Crystal record: In3Ga5Te2Se2S4 (P3m1)

This crystal was built from In2SeS (P3m1; itself made from InSe by substitution) by replacing 50% of the Se by Te in an ordered pattern, then replacing 62.5% of the In by Ga in an ordered pattern. Its cell repeats the parent's along one axis only, so it is a superlattice, whose gap and energy can be far from those of a well-mixed alloy.

How was it computed?
PBE+D3(BJ): plane-wave DFT (VASP), gave the structure
PET-OMAD-S+D3(BJ): machine-learned potential, relaxed for itself

Computing times, on virtual CPUs of a shared Intel Xeon (Granite Rapids) server
Method | k-points | One run
PBE+D3(BJ) (VASP) | 7×7×1 | not given
r2SCAN+D3(BJ)-ATM (our DFT code) | 7×7×1 | 82 s on 1 CPU
PET-OMAD-S+D3(BJ) | n/a | under 1 s on 1 CPU
One run is the wall time to compute the 16-atom cell from scratch, at fixed geometry with those k-points, plus any analysis of its bands, orbitals and charges, which differs between methods.

The formation energy's elemental references include the S8 molecule.

What does the calculation predict?
Formation energy (eV/atom): PBE+D3(BJ) gives −0.472, PET-OMAD-S+D3(BJ) gives −0.454
Volume per atom (Å³): PBE+D3(BJ) gives 25.87, PET-OMAD-S+D3(BJ) gives 24.16
Bulk modulus (GPa): PET-OMAD-S+D3(BJ) gives 39

It has no band gap in PBE+D3(BJ). r2SCAN+D3(BJ)-ATM in our DFT code disagrees on the formation energy, giving −0.598 eV/atom. The hybrid PBE0 in our DFT code has no result, as its electronic state failed the program's own checks.

What is known of its stability?
At 0 K, PBE+D3(BJ) in our DFT code finds no imaginary vibration at the zone centre.

Where are the atoms?
The crystal is trigonal, P3m1 (No. 156), with a = 3.856 Å, c = 32.137 Å. Its sites are S 1b (1/3, 2/3, 0.4173), 1b (1/3, 2/3, 0.9239), 1a (0, 0, 0.1831), 1a (0, 0, 0.6761); Te 1b (1/3, 2/3, 0.0872), 1b (1/3, 2/3, 0.5791); Se 1a (0, 0, 0.3247), 1a (0, 0, 0.8310); Ga 1c (2/3, 1/3, 0.2132), 1c (2/3, 1/3, 0.7064), 1c (2/3, 1/3, 0.2896), 1a (0, 0, 0.5360), 1a (0, 0, 0.9540); In 1c (2/3, 1/3, 0.7882), 1a (0, 0, 0.0354), 1a (0, 0, 0.4547).